Relaxed structures: KBiO2

In KBiO2, one Bi atom in 8 was replaced by Si, Sn or Pb. All runs used one cell of 32 atoms, in which the atoms and the lattice relaxed.

KBiO2 (C2/c), relaxed in r2SCAN:
{"group": "C2/c", "cell": {"a": 7.855, "b": 7.96, "c": 5.967, "beta": 124.96}, "sites": [["Bi", "4e", 0, 0.3948, 0.75], ["K", "4e", 0, 0.1304, 0.25], ["O", "8f", 0.1899, 0.4354, 0.2232]]}

KBiO2 (C2/c), relaxed in PBEsol:
{"group": "C2/c", "cell": {"a": 7.779, "b": 7.875, "c": 5.978, "beta": 124.96}, "sites": [["Bi", "4e", 0, 0.1054, 0.75], ["K", "4e", 0, 0.3698, 0.25], ["O", "8f", 0.1929, 0.0673, 0.2228]]}

KBiO2 (C2/c), relaxed in r2SCAN+rVV10:
{"group": "C2/c", "cell": {"a": 7.795, "b": 7.752, "c": 5.943, "beta": 124.82}, "sites": [["Bi", "4e", 0, 0.3906, 0.75], ["K", "4e", 0, 0.129, 0.25], ["O", "8f", 0.1908, 0.434, 0.2229]]}

Si substituting for Bi in KBiO2 (C2/c), 1 in 8, spin-polarized, relaxed in r2SCAN:
32
Lattice="0 -8.1324 0 7.6514 -4.0662 4.044 -0.0686 0 9.7609" pbc="T T T"
O 1.505 -5.278 1.043
O 0.481 -1.516 1.301
O 3.156 -6.959 2.349
K 4.75 -9.082 3.04
Bi 4.69 -5.291 3.124
O 2.47 -2.537 3.521
Bi 0.868 -1.21 3.549
K 0.94 -5.017 3.617
Bi 6.658 -7.044 5.338
K 6.825 -11.196 5.365
O 4.964 -5.797 5.368
O 4.429 -9.661 5.709
K 2.839 -7.352 5.787
Bi 2.839 -2.88 5.787
O 1.249 -1.529 5.865
O 0.714 -5.797 6.206
O 6.98 -6.693 7.643
O 6.35 -10.759 7.974
Bi 4.811 -9.342 8.025
K 4.739 -5.017 7.957
O 3.209 -2.537 8.053
Bi 0.989 -5.291 8.45
K 0.929 -0.949 8.534
O 2.522 -6.959 9.225
Bi 6.672 -11.11 10.28
O 5.198 -9.648 10.273
K 6.505 -7.13 10.253
O 4.174 -5.278 10.53
Si 2.805 -6.19 10.667
K 2.805 -2.851 10.667
O 7.039 -10.673 12.571
O 6.222 -6.607 12.808

Si substituting for Bi in KBiO2 (C2/c), 1 in 8, spin-polarized, relaxed in PBEsol:
32
Lattice="0 -8.0181 0 7.6137 -4.0091 4.0817 -0.0257 0 9.7712" pbc="T T T"
O 1.476 -5.137 1.086
O 0.483 -1.491 1.304
O 3.166 -6.799 2.377
K 4.72 -8.964 3.064
Bi 4.723 -5.196 3.122
O 2.487 -2.526 3.538
Bi 0.858 -1.207 3.567
K 0.963 -4.962 3.651
O 4.92 -5.708 5.349
K 6.799 -11.045 5.411
Bi 6.628 -6.98 5.362
O 4.449 -9.525 5.734
K 2.844 -7.265 5.806
Bi 2.844 -2.869 5.806
O 1.239 -1.507 5.877
O 0.768 -5.708 6.262
O 6.931 -6.645 7.685
O 6.371 -10.654 8.007
Bi 4.829 -9.225 8.044
K 4.725 -4.962 7.96
O 3.201 -2.526 8.073
Bi 0.965 -5.196 8.489
K 0.968 -0.946 8.548
O 2.522 -6.799 9.234
Bi 6.674 -10.989 10.331
O 5.205 -9.509 10.307
K 6.503 -7.036 10.282
O 4.212 -5.137 10.525
Si 2.831 -6.034 10.691
K 2.831 -2.766 10.691
O 6.992 -10.567 12.633
O 6.284 -6.558 12.831

Si substituting for Bi in KBiO2 (C2/c), 1 in 8, spin-polarized, relaxed in r2SCAN+rVV10:
32
Lattice="0 -7.866 0 7.6067 -3.933 4.0601 -0.0475 0 9.7606" pbc="T T T"
O 1.483 -5.101 1.021
O 0.501 -1.449 1.307
O 3.097 -6.773 2.365
K 4.734 -8.803 3.06
Bi 4.67 -5.074 3.132
O 2.475 -2.478 3.528
Bi 0.885 -1.134 3.547
K 0.955 -4.895 3.596
K 6.757 -10.832 5.38
Bi 6.627 -6.837 5.363
O 4.964 -5.552 5.389
O 4.416 -9.336 5.72
K 2.832 -7.074 5.793
Bi 2.832 -2.831 5.793
O 1.247 -1.47 5.866
O 0.7 -5.552 6.197
O 6.949 -6.489 7.652
O 6.321 -10.422 7.993
Bi 4.779 -9 8.038
K 4.708 -4.895 7.989
O 3.189 -2.478 8.057
Bi 0.994 -5.074 8.453
K 0.929 -0.937 8.526
O 2.567 -6.773 9.22
Bi 6.643 -10.77 10.283
O 5.163 -9.315 10.279
K 6.513 -6.899 10.266
O 4.181 -5.101 10.564
Si 2.808 -6.016 10.673
K 2.808 -2.696 10.673
O 7.006 -10.33 12.586
O 6.217 -6.397 12.821

Sn substituting for Bi in KBiO2 (C2/c), 1 in 8, spin-polarized, relaxed in r2SCAN:
32
Lattice="0 -7.9743 0 7.8024 -3.9872 4.0819 -0.0364 0 9.7894" pbc="T T T"
O 1.298 -5.417 0.953
O 0.575 -1.507 1.297
K 4.844 -8.919 3.124
O 3.272 -6.516 3.078
Bi 4.891 -5.155 3.141
O 2.539 -2.515 3.53
K 0.956 -4.939 3.577
Bi 0.955 -1.159 3.553
K 6.824 -11.018 5.407
Bi 6.8 -6.857 5.422
O 5.195 -5.523 5.438
O 4.495 -9.451 5.769
K 2.91 -7.044 5.814
Bi 2.91 -2.829 5.814
O 1.325 -1.477 5.858
O 0.625 -5.523 6.189
O 7.168 -6.505 7.691
O 6.455 -10.492 8.018
K 4.864 -4.939 8.05
Bi 4.865 -9.133 8.074
O 3.281 -2.515 8.097
O 2.548 -6.516 8.549
Bi 0.929 -5.155 8.486
K 0.976 -0.945 8.504
Bi 6.822 -10.844 10.287
O 5.245 -9.481 10.33
K 6.798 -7.031 10.302
Sn 2.892 -6.6 10.708
O 4.522 -5.417 10.674
K 2.892 -2.961 10.708
O 7.155 -10.495 12.588
O 6.431 -6.508 12.91

Sn substituting for Bi in KBiO2 (C2/c), 1 in 8, spin-polarized, relaxed in PBEsol:
32
Lattice="0 -7.892 0 7.7571 -3.946 4.1267 0.0149 0 9.7992" pbc="T T T"
O 1.269 -5.338 0.961
O 0.597 -1.476 1.3
K 4.819 -8.83 3.149
O 3.239 -6.466 3.103
Bi 4.869 -5.101 3.174
O 2.56 -2.506 3.546
K 0.968 -4.886 3.587
Bi 0.964 -1.145 3.561
K 6.796 -10.903 5.448
Bi 6.768 -6.792 5.466
O 5.157 -5.444 5.472
O 4.512 -9.33 5.797
K 2.915 -6.972 5.835
Bi 2.915 -2.796 5.835
O 1.319 -1.438 5.872
O 0.674 -5.444 6.197
O 7.121 -6.46 7.739
O 6.467 -10.406 8.057
Bi 4.867 -9.037 8.109
K 4.863 -4.886 8.082
O 3.27 -2.506 8.123
Bi 0.962 -5.101 8.495
K 1.012 -0.938 8.52
O 2.592 -6.466 8.566
Bi 6.82 -10.738 10.33
K 6.792 -6.957 10.348
O 5.234 -9.368 10.369
Sn 2.923 -6.531 10.734
O 4.561 -5.338 10.708
K 2.923 -2.929 10.734
O 7.135 -10.411 12.638
O 6.468 -6.465 12.957

Sn substituting for Bi in KBiO2 (C2/c), 1 in 8, spin-polarized, relaxed in r2SCAN+rVV10:
32
Lattice="0 -7.7597 0 7.7461 -3.8799 4.0797 -0.0298 0 9.772" pbc="T T T"
O 1.281 -5.258 0.952
O 0.581 -1.455 1.297
K 4.812 -8.693 3.123
O 3.242 -6.352 3.076
Bi 4.858 -4.982 3.14
O 2.533 -2.461 3.527
Bi 0.954 -1.096 3.546
K 0.953 -4.819 3.572
K 6.773 -10.714 5.403
Bi 6.753 -6.704 5.418
O 5.155 -5.358 5.43
O 4.474 -9.189 5.763
K 2.892 -6.842 5.805
Bi 2.892 -2.789 5.805
O 1.31 -1.43 5.847
O 0.628 -5.358 6.181
O 7.112 -6.34 7.681
O 6.418 -10.22 8.009
K 4.83 -4.819 8.039
Bi 4.829 -8.855 8.064
O 3.251 -2.461 8.083
O 2.542 -6.352 8.534
Bi 0.926 -4.982 8.47
K 0.971 -0.933 8.487
Bi 6.776 -10.584 10.272
O 5.202 -9.215 10.314
K 6.757 -6.834 10.287
Sn 2.877 -6.449 10.691
O 4.502 -5.258 10.658
K 2.877 -2.866 10.691
O 7.099 -10.223 12.569
O 6.401 -6.344 12.893

Pb substituting for Bi in KBiO2 (C2/c), 1 in 8, spin-polarized, relaxed in r2SCAN:
32
Lattice="0 -7.931 0 7.8184 -3.9655 4.15 0.0095 0 9.8646" pbc="T T T"
O 1.241 -5.368 0.912
O 0.627 -1.468 1.319
K 4.878 -8.883 3.201
O 3.314 -6.481 3.244
Bi 4.919 -5.127 3.205
K 0.97 -4.92 3.594
O 2.574 -2.51 3.578
Bi 0.99 -1.151 3.607
K 6.836 -10.955 5.48
Bi 6.855 -6.792 5.503
O 5.264 -5.448 5.527
O 4.522 -9.402 5.842
K 2.936 -6.99 5.872
Bi 2.936 -2.827 5.872
O 1.35 -1.471 5.902
O 0.608 -5.448 6.217
O 7.219 -6.468 7.789
O 6.472 -10.434 8.105
Bi 4.882 -9.082 8.137
K 4.903 -4.92 8.15
O 3.298 -2.51 8.166
O 2.558 -6.481 8.5
Bi 0.953 -5.127 8.539
K 0.994 -0.952 8.543
Bi 6.836 -10.758 10.391
O 5.245 -9.398 10.425
K 6.854 -6.99 10.414
Pb 2.941 -6.703 10.804
O 4.631 -5.368 10.832
K 2.941 -2.993 10.804
O 7.185 -10.442 12.695
O 6.516 -6.477 13.063

Pb substituting for Bi in KBiO2 (C2/c), 1 in 8, spin-polarized, relaxed in PBEsol:
32
Lattice="0 -7.8475 0 7.769 -3.9237 4.1942 0.0592 0 9.8762" pbc="T T T"
O 1.21 -5.281 0.913
O 0.65 -1.432 1.327
K 4.85 -8.789 3.227
Bi 4.888 -5.072 3.24
O 3.275 -6.428 3.271
K 0.981 -4.871 3.6
O 2.593 -2.506 3.596
Bi 0.999 -1.139 3.619
K 6.805 -10.839 5.518
Bi 6.821 -6.724 5.547
O 5.22 -5.371 5.564
O 4.535 -9.286 5.87
K 2.939 -6.916 5.894
Bi 2.939 -2.802 5.894
O 1.343 -1.439 5.918
O 0.659 -5.371 6.223
O 7.169 -6.423 7.838
O 6.479 -10.347 8.144
Bi 4.88 -8.986 8.168
K 4.897 -4.871 8.187
O 3.286 -2.506 8.192
O 2.603 -6.428 8.517
Bi 0.99 -5.072 8.547
K 1.029 -0.942 8.561
Bi 6.827 -10.648 10.435
O 5.229 -9.279 10.46
K 6.843 -6.915 10.464
Pb 2.969 -6.632 10.832
K 2.969 -2.956 10.832
O 4.668 -5.281 10.874
O 7.16 -10.356 12.742
O 6.546 -6.432 13.116

Pb substituting for Bi in KBiO2 (C2/c), 1 in 8, spin-polarized, relaxed in r2SCAN+rVV10:
32
Lattice="0 -7.7307 0 7.7603 -3.8653 4.1456 0.0137 0 9.8463" pbc="T T T"
O 1.227 -5.219 0.91
O 0.632 -1.42 1.32
K 4.843 -8.669 3.197
O 3.282 -6.327 3.239
Bi 4.882 -4.965 3.202
K 0.966 -4.809 3.587
O 2.563 -2.457 3.574
Bi 0.983 -1.091 3.603
K 6.788 -10.668 5.472
Bi 6.805 -6.651 5.496
O 5.218 -5.3 5.518
O 4.498 -9.156 5.834
K 2.916 -6.802 5.862
Bi 2.916 -2.788 5.862
O 1.334 -1.426 5.891
O 0.614 -5.3 6.207
O 7.158 -6.315 7.777
O 6.435 -10.18 8.093
Bi 4.849 -8.822 8.122
K 4.866 -4.809 8.138
O 3.269 -2.457 8.15
O 2.551 -6.327 8.486
Bi 0.95 -4.965 8.522
K 0.99 -0.938 8.528
Bi 6.788 -10.517 10.374
O 5.2 -9.15 10.405
K 6.805 -6.803 10.398
Pb 2.923 -6.566 10.785
O 4.605 -5.219 10.815
K 2.923 -2.908 10.785
O 7.127 -10.189 12.673
O 6.479 -6.323 13.044
